Relaxed structures: CoAgAl

In CoAgAl, every Ag atom was replaced by Ti or Cu. Each began in the structure of CoAgAl, and the atoms and the lattice relaxed within its symmetry.

CoAgAl (I4mm), relaxed in PBEsol (VASP):
{"group": "I4mm", "cell": {"a": 2.886, "c": 9.646}, "sites": [["Ag", "2a", 0, 0, 0.9982], ["Al", "2a", 0, 0, 0.6876], ["Co", "2a", 0, 0, 0.3142]]}

CoAgAl (I4mm), relaxed in revPBE (GPAW):
{"group": "I4mm", "cell": {"a": 2.939, "c": 9.955}, "sites": [["Ag", "2a", 0, 0, 0.9985], ["Al", "2a", 0, 0, 0.6887], ["Co", "2a", 0, 0, 0.3128]]}

CoAgAl (I4mm), relaxed in MS2 (GPAW):
{"group": "I4mm", "cell": {"a": 2.888, "c": 9.682}, "sites": [["Ag", "2a", 0, 0, 0.999], ["Al", "2a", 0, 0, 0.6868], ["Co", "2a", 0, 0, 0.3142]]}

CoCuAl (I4mm), relaxed in revPBE (GPAW):
{"group": "I4mm", "cell": {"a": 2.886, "c": 8.84}, "sites": [["Al", "2a", 0, 0, 0.6747], ["Co", "2a", 0, 0, 0.327], ["Cu", "2a", 0, 0, 0.9983]]}

CoCuAl (I4mm), relaxed in MS2 (GPAW):
{"group": "I4mm", "cell": {"a": 2.841, "c": 8.579}, "sites": [["Al", "2a", 0, 0, 0.6729], ["Co", "2a", 0, 0, 0.3286], ["Cu", "2a", 0, 0, 0.9985]]}

CoCuAl (I4mm), held on the lattice of CoAgAl, relaxed in PBEsol (VASP):
{"group": "I4mm", "cell": {"a": 2.886, "c": 9.645}, "sites": [["Al", "2a", 0, 0, 0.6808], ["Co", "2a", 0, 0, 0.3265], ["Cu", "2a", 0, 0, 0.9927]]}
